Relaxed structures: CoCu4In

Biaxial strain was applied to CoCu4In in the (001) plane. Positive strain is tensile. The atoms and the rest of the lattice relaxed, so that the only stress is the imposed one.

CoCu4In (F-43m), spin-polarized, relaxed in r2SCAN (VASP) (doubtful: the cells may be in different spin or electronic states, so their differences needn't come from the stated change):
{"group": "F-43m", "cell": {"a": 6.808}, "sites": [["Co", "4a", 0, 0, 0], ["Cu", "16e", 0.1256, 0.1256, 0.6256], ["In", "4c", 0.25, 0.25, 0.25]]}

CoCu4In (F-43m), -0.8% biaxial strain in the (001) plane, spin-polarized, relaxed in r2SCAN (VASP) (doubtful: the cells may be in different spin or electronic states, so their differences needn't come from the stated change):
{"group": "I-4m2", "cell": {"a": 4.775, "c": 6.974}, "sites": [["Co", "2a", 0, 0, 0], ["Cu", "8i", 0, 0.252, 0.3756], ["In", "2d", 0, 0.5, 0.75]]}

CoCu4In (F-43m), +0.8% biaxial strain in the (001) plane, spin-polarized, relaxed in r2SCAN (VASP) (doubtful: the cells may be in different spin or electronic states, so their differences needn't come from the stated change):
{"group": "I-4m2", "cell": {"a": 4.852, "c": 6.773}, "sites": [["Co", "2a", 0, 0, 0], ["Cu", "8i", 0, 0.2502, 0.3736], ["In", "2d", 0, 0.5, 0.75]]}

CoCu4In (F-43m), +0.8% biaxial strain in the (001) plane, spin-polarized, relaxed in PBEsol (GPAW):
{"group": "I-4m2", "cell": {"a": 4.816, "c": 6.692}, "sites": [["Co", "2a", 0, 0, 0], ["Cu", "8i", 0, 0.2508, 0.3741], ["In", "2d", 0, 0.5, 0.75]]}

CoCu4In (F-43m), +1.6% biaxial strain in the (001) plane, spin-polarized, relaxed in r2SCAN (VASP) (doubtful: the cells may be in different spin or electronic states, so their differences needn't come from the stated change):
{"group": "I-4m2", "cell": {"a": 4.891, "c": 6.708}, "sites": [["Co", "2a", 0, 0, 0], ["Cu", "8i", 0, 0.2498, 0.3732], ["In", "2d", 0, 0.5, 0.75]]}

CoCu4In (F-43m), +1.6% biaxial strain in the (001) plane, spin-polarized, relaxed in PBEsol (GPAW):
{"group": "I-4m2", "cell": {"a": 4.854, "c": 6.63}, "sites": [["Co", "2a", 0, 0, 0], ["Cu", "8i", 0, 0.2504, 0.3737], ["In", "2d", 0, 0.5, 0.75]]}

CoCu4In (F-43m), +1.6% biaxial strain in the (001) plane, other dimensions held, spin-polarized, relaxed in r2SCAN (VASP) (doubtful: the cells may be in different spin or electronic states, so their differences needn't come from the stated change):
{"group": "I-4m2", "cell": {"a": 4.891, "c": 6.808}, "sites": [["Co", "2a", 0, 0, 0], ["Cu", "8i", 0, 0.2501, 0.3735], ["In", "2d", 0, 0.5, 0.75]]}

CoCu4In (F-43m), +1.6% biaxial strain in the (001) plane, other dimensions held, spin-polarized, relaxed in PBEsol (GPAW):
{"group": "I-4m2", "cell": {"a": 4.854, "c": 6.756}, "sites": [["Co", "2a", 0, 0, 0], ["Cu", "8i", 0, 0.2508, 0.3741], ["In", "2d", 0, 0.5, 0.75]]}
